Orthorhombic HfTi2Ru2NiGa2Al from first principles

HfTi2Ru2NiGa2Al was built from Ti3Ir2NiGa2Al (Amm2) by replacing Ir by Ru, then replacing 33.3% of the Ti by Hf in an ordered pattern.

Method
The geometry is from r2SCAN (VASP, 450 eV cutoff) under symmetry constraints. Values from PBEsol (GPAW) and the machine-learned potential PET-OMat-S follow a separate relaxation.

Computing times, on virtual CPUs of a shared Intel Xeon server
Method | k-points | One run
r2SCAN (VASP) | 10×5×5 | not given
PBEsol (GPAW) | 10×5×5 | 2.2 min on 4 CPUs
rSCAN (GPAW) | 10×5×5 | 3.7 min on 6 CPUs
MVS (VASP) | 10×5×5 | not given
PET-OMat-S | n/a | under 1 s on 1 CPU
One run is the wall time to compute the 9-atom cell from scratch, at fixed geometry with those k-points, plus any analysis of its bands, orbitals and charges, which differs between methods.

The properties listed below are for a state with no moment on Ni. Optical values are for the mean permittivity over polarisations, from direct transitions, broadened by 0.1 eV or more, and lack excitons, local fields and phonons. They have a k-mesh of their own (14×8×8), which can leave them a few per cent off. Free electrons have Gaussian fillings of 0.2 eV here, and an assumed damping of 0.1 eV. In tests on known metals, the reflectance of orange or red light was typically 5 points off, but up to 30 in coloured ones such as copper and gold. In tests on known crystals, the index and extinction at 193 nm were typically 0.1 off, and at times 0.6. The density of states is a broadened average over interpolated bands, and can be 20% or more from the value at the Fermi level itself.

Properties
Property | r2SCAN | PBEsol | PET-OMat-S
Formation energy (eV/atom) | −0.629 | −0.584 | −0.562
Volume per atom (Å³) | 15.09 | 14.91 | 15.42
Reflectance at 589 nm (%) | 56.0 | 57.3 | n/a
Refractive index at 589 nm | 3.90 | 3.56 | n/a
Extinction coefficient at 193 nm | 2.17 | 2.12 | n/a
Bulk modulus (GPa) | n/a | n/a | 149
Density of states within 0.4 eV of E_F (states/eV per atom) | 0.58 | 0.61 | n/a

It has no band gap in r2SCAN.

Stability
At 0 K, PET-OMat-S finds no imaginary vibration in a supercell of 36 atoms. Its r2SCAN energy of mixing from Ti3Ru2NiGa2Al and Hf3Ru2NiGa2Al in the Amm2 structure is +12 meV/atom.

Structure
Orthorhombic, Amm2 (No. 38), with a = 3.144 Å, b = 12.352 Å, c = 6.993 Å
Al 2b (1/2, 0, 0.362)
Hf 2a (0, 0, 0.010)
Ti 4d (0, 0.1979, 0.418)
Ni 2a (0, 0, 0.618)
Ga 4e (1/2, 0.3665, 0.243)
Ru 4e (1/2, 0.1690, 0.122)